Relaxed structures: Cd4SeTe3

In Cd4SeTe3, every Cd atom was replaced by Zn or Hg. Each began in the structure of Cd4SeTe3, and the atoms and the lattice relaxed within its symmetry.

Zn4SeTe3 (P3m1), relaxed in r2SCAN:
{"group": "P3m1", "cell": {"a": 4.24, "c": 13.932}, "sites": [["Se", "1b", "1/3", "2/3", 0.188], ["Te", "1b", "1/3", "2/3", 0.6868], ["Te", "1c", "2/3", "1/3", 0.4298], ["Te", "1c", "2/3", "1/3", 0.9437], ["Zn", "1b", "1/3", "2/3", 0.0114], ["Zn", "1b", "1/3", "2/3", 0.497], ["Zn", "1c", "2/3", "1/3", 0.2393], ["Zn", "1c", "2/3", "1/3", 0.754]]}

Zn4SeTe3 (P3m1), relaxed in HSE06:
{"group": "P3m1", "cell": {"a": 4.263, "c": 14.0}, "sites": [["Se", "1b", "1/3", "2/3", 0.1881], ["Te", "1b", "1/3", "2/3", 0.6868], ["Te", "1c", "2/3", "1/3", 0.4299], ["Te", "1c", "2/3", "1/3", 0.9437], ["Zn", "1b", "1/3", "2/3", 0.0113], ["Zn", "1b", "1/3", "2/3", 0.4969], ["Zn", "1c", "2/3", "1/3", 0.2393], ["Zn", "1c", "2/3", "1/3", 0.7539]]}
